Relaxed structures: Zr2CN

Shear strain was applied to Zr2CN between [110] and [001]. The strain is the decrease of the right angle between them, in hundredths of a radian. Indices refer to the conventional cell of the ordered crystal (P4/mmm). On the cubic axes of the simpler crystal in which C and N aren't told apart, [001] is of the type <100> and [110] is of the type <100>. Only the atoms relaxed in the strained cells.

Zr2CN (P4/mmm), relaxed in r2SCAN (VASP):
{"group": "P4/mmm", "cell": {"a": 3.287, "c": 13.983}, "sites": [["C", "1c", 0.5, 0.5, 0], ["C", "2g", 0, 0, 0.1707], ["N", "1b", 0, 0, 0.5], ["N", "2h", 0.5, 0.5, 0.3363], ["Zr", "1a", 0, 0, 0], ["Zr", "1d", 0.5, 0.5, 0.5], ["Zr", "2g", 0, 0, 0.3323], ["Zr", "2h", 0.5, 0.5, 0.1663]]}

Zr2CN (P4/mmm), relaxed in PBEsol (GPAW):
{"group": "P4/mmm", "cell": {"a": 3.254, "c": 13.849}, "sites": [["C", "1c", 0.5, 0.5, 0], ["C", "2g", 0, 0, 0.1704], ["N", "1b", 0, 0, 0.5], ["N", "2h", 0.5, 0.5, 0.3359], ["Zr", "1a", 0, 0, 0], ["Zr", "1d", 0.5, 0.5, 0.5], ["Zr", "2g", 0, 0, 0.3331], ["Zr", "2h", 0.5, 0.5, 0.1671]]}

Zr2CN (P4/mmm), relaxed in MS2 (VASP):
{"group": "P4/mmm", "cell": {"a": 3.277, "c": 13.937}, "sites": [["C", "1c", 0.5, 0.5, 0], ["C", "2g", 0, 0, 0.1705], ["N", "1b", 0, 0, 0.5], ["N", "2h", 0.5, 0.5, 0.336], ["Zr", "1a", 0, 0, 0], ["Zr", "1d", 0.5, 0.5, 0.5], ["Zr", "2g", 0, 0, 0.3325], ["Zr", "2h", 0.5, 0.5, 0.1665]]}

Zr2CN (P4/mmm), +1.2% shear strain between [110] and [001], relaxed in r2SCAN (VASP):
{"group": "C2/m", "cell": {"a": 4.649, "b": 4.649, "c": 13.983, "beta": 90.69}, "sites": [["C", "2b", 0, 0.5, 0], ["C", "4i", 0.0005, 0, 0.1707], ["N", "2c", 0, 0, 0.5], ["N", "4i", 0.0009, 0.5, 0.3363], ["Zr", "2a", 0, 0, 0], ["Zr", "2d", 0, 0.5, 0.5], ["Zr", "4i", 0.0005, 0.5, 0.1664], ["Zr", "4i", 0.0008, 0, 0.3323]]}

Zr2CN (P4/mmm), +1.2% shear strain between [110] and [001], relaxed in PBEsol (GPAW):
{"group": "C2/m", "cell": {"a": 4.602, "b": 4.602, "c": 13.85, "beta": 90.69}, "sites": [["C", "2b", 0, 0.5, 0], ["C", "4i", 0.0005, 0, 0.1704], ["N", "2c", 0, 0, 0.5], ["N", "4i", 0.0009, 0.5, 0.3359], ["Zr", "2a", 0, 0, 0], ["Zr", "2d", 0, 0.5, 0.5], ["Zr", "4i", 0.0005, 0.5, 0.1671], ["Zr", "4i", 0.0007, 0, 0.3332]]}

Zr2CN (P4/mmm), +1.2% shear strain between [110] and [001], relaxed in MS2 (VASP):
{"group": "C2/m", "cell": {"a": 4.635, "b": 4.635, "c": 13.938, "beta": 90.69}, "sites": [["C", "2b", 0, 0.5, 0], ["C", "4i", 0.0006, 0, 0.1705], ["N", "2c", 0, 0, 0.5], ["N", "4i", 0.0011, 0.5, 0.336], ["Zr", "2a", 0, 0, 0], ["Zr", "2d", 0, 0.5, 0.5], ["Zr", "4i", 0.0006, 0.5, 0.1665], ["Zr", "4i", 0.0009, 0, 0.3325]]}

Zr2CN (P4/mmm), +2.4% shear strain between [110] and [001], relaxed in r2SCAN (VASP):
{"group": "C2/m", "cell": {"a": 4.649, "b": 4.649, "c": 13.984, "beta": 91.38}, "sites": [["C", "2b", 0, 0.5, 0], ["C", "4i", 0.0011, 0, 0.1708], ["N", "2c", 0, 0, 0.5], ["N", "4i", 0.0018, 0.5, 0.3363], ["Zr", "2a", 0, 0, 0], ["Zr", "2d", 0, 0.5, 0.5], ["Zr", "4i", 0.0011, 0.5, 0.1664], ["Zr", "4i", 0.0016, 0, 0.3323]]}

Zr2CN (P4/mmm), +2.4% shear strain between [110] and [001], relaxed in PBEsol (GPAW):
{"group": "C2/m", "cell": {"a": 4.603, "b": 4.602, "c": 13.85, "beta": 91.38}, "sites": [["C", "2b", 0, 0.5, 0], ["C", "4i", 0.001, 0, 0.1704], ["N", "2c", 0, 0, 0.5], ["N", "4i", 0.0018, 0.5, 0.3359], ["Zr", "2a", 0, 0, 0], ["Zr", "2d", 0, 0.5, 0.5], ["Zr", "4i", 0.001, 0.5, 0.1672], ["Zr", "4i", 0.0014, 0, 0.3332]]}

Zr2CN (P4/mmm), +2.4% shear strain between [110] and [001], relaxed in MS2 (VASP):
{"group": "C2/m", "cell": {"a": 4.635, "b": 4.635, "c": 13.938, "beta": 91.38}, "sites": [["C", "2b", 0, 0.5, 0], ["C", "4i", 0.0012, 0, 0.1705], ["N", "2c", 0, 0, 0.5], ["N", "4i", 0.0021, 0.5, 0.336], ["Zr", "2a", 0, 0, 0], ["Zr", "2d", 0, 0.5, 0.5], ["Zr", "4i", 0.0012, 0.5, 0.1665], ["Zr", "4i", 0.0017, 0, 0.3326]]}

Zr2CN (P4/mmm), +3.6% shear strain between [110] and [001], relaxed in r2SCAN (VASP):
{"group": "C2/m", "cell": {"a": 4.65, "b": 4.649, "c": 13.985, "beta": 92.06}, "sites": [["C", "2d", 0, 0.5, 0.5], ["C", "4i", 0.0017, 0, 0.6708], ["N", "2a", 0, 0, 0], ["N", "4i", 0.0028, 0.5, 0.8363], ["Zr", "2b", 0, 0.5, 0], ["Zr", "2c", 0, 0, 0.5], ["Zr", "4i", 0.0017, 0.5, 0.6664], ["Zr", "4i", 0.0024, 0, 0.8324]]}

Zr2CN (P4/mmm), +3.6% shear strain between [110] and [001], relaxed in PBEsol (GPAW):
{"group": "C2/m", "cell": {"a": 4.603, "b": 4.602, "c": 13.852, "beta": 92.06}, "sites": [["C", "2d", 0, 0.5, 0.5], ["C", "4i", 0.0015, 0, 0.6704], ["N", "2a", 0, 0, 0], ["N", "4i", 0.0027, 0.5, 0.8359], ["Zr", "2b", 0, 0.5, 0], ["Zr", "2c", 0, 0, 0.5], ["Zr", "4i", 0.0015, 0.5, 0.6672], ["Zr", "4i", 0.0022, 0, 0.8332]]}

Zr2CN (P4/mmm), +3.6% shear strain between [110] and [001], relaxed in MS2 (VASP):
{"group": "C2/m", "cell": {"a": 4.635, "b": 4.635, "c": 13.94, "beta": 92.06}, "sites": [["C", "2d", 0, 0.5, 0.5], ["C", "4i", 0.0019, 0, 0.6705], ["N", "2a", 0, 0, 0], ["N", "4i", 0.0032, 0.5, 0.836], ["Zr", "2b", 0, 0.5, 0], ["Zr", "2c", 0, 0, 0.5], ["Zr", "4i", 0.0019, 0.5, 0.6666], ["Zr", "4i", 0.0026, 0, 0.8326]]}
